Relaxed structures: NiV2S4

In NiV2S4, every V atom was replaced by P, Ti or Co. Each began in the structure of NiV2S4, and the atoms and the lattice relaxed within its symmetry.

NiV2S4 (C2/m), relaxed in r2SCAN+rVV10 (VASP):
{"group": "C2/m", "cell": {"a": 12.094, "b": 3.222, "c": 5.819, "beta": 115.95}, "sites": [["Ni", "2a", 0, 0, 0], ["S", "4i", 0.1075, 0, 0.4475], ["S", "4i", 0.1371, 0.5, 0.98], ["V", "4i", 0.2417, 0.5, 0.6902]]}

NiV2S4 (C2/m), relaxed in revPBE (SIESTA):
{"group": "C2/m", "cell": {"a": 12.392, "b": 3.263, "c": 5.906, "beta": 115.89}, "sites": [["Ni", "2a", 0, 0, 0], ["S", "4i", 0.1087, 0, 0.4478], ["S", "4i", 0.1389, 0.5, 0.9805], ["V", "4i", 0.2425, 0.5, 0.6911]]}

NiTi2S4 (C2/m), relaxed in PBE (VASP):
{"group": "C2/m", "cell": {"a": 12.74, "b": 3.398, "c": 5.869, "beta": 117.43}, "sites": [["Ni", "2a", 0, 0, 0], ["S", "4i", 0.119, 0, 0.7911], ["S", "4i", 0.1229, 0.5, 0.2868], ["Ti", "4i", 0.2443, 0.5, 0.7504]]}

NiTi2S4 (C2/m), relaxed in revPBE (SIESTA):
{"group": "C2/m", "cell": {"a": 12.905, "b": 3.434, "c": 5.945, "beta": 117.36}, "sites": [["Ni", "2a", 0, 0, 0], ["S", "4i", 0.1202, 0, 0.7932], ["S", "4i", 0.1243, 0.5, 0.2882], ["Ti", "4i", 0.2439, 0.5, 0.7508]]}

NiCo2S4 (C2/m), relaxed in r2SCAN+rVV10 (VASP):
{"group": "C2/m", "cell": {"a": 11.568, "b": 3.318, "c": 5.747, "beta": 118.4}, "sites": [["Co", "4i", 0.2357, 0.5, 0.7193], ["Ni", "2a", 0, 0, 0], ["S", "4i", 0.1265, 0, 0.4543], ["S", "4i", 0.1386, 0.5, 0.9819]]}

NiCo2S4 (C2/m), relaxed in revPBE (SIESTA):
{"group": "C2/m", "cell": {"a": 11.813, "b": 3.386, "c": 5.84, "beta": 118.45}, "sites": [["Co", "4i", 0.2355, 0.5, 0.7165], ["Ni", "2a", 0, 0, 0], ["S", "4i", 0.1271, 0, 0.4553], ["S", "4i", 0.1399, 0.5, 0.9824]]}

NiP2S4 (C2/m), held on the lattice of NiV2S4, relaxed in PBE (VASP):
{"group": "C2/m", "cell": {"a": 12.202, "b": 3.228, "c": 5.853, "beta": 115.94}, "sites": [["Ni", "2a", 0, 0, 0], ["P", "4i", 0.2235, 0.5, 0.7212], ["S", "4i", 0.1152, 0, 0.4498], ["S", "4i", 0.123, 0.5, 0.9711]]}

NiP2S4 (C2/m), held on the lattice of NiV2S4, relaxed in revPBE (SIESTA):
{"group": "C2/m", "cell": {"a": 12.393, "b": 3.263, "c": 5.906, "beta": 115.9}, "sites": [["Ni", "2a", 0, 0, 0], ["P", "4i", 0.2291, 0.5, 0.7229], ["S", "4i", 0.117, 0, 0.4499], ["S", "4i", 0.1228, 0.5, 0.9703]]}
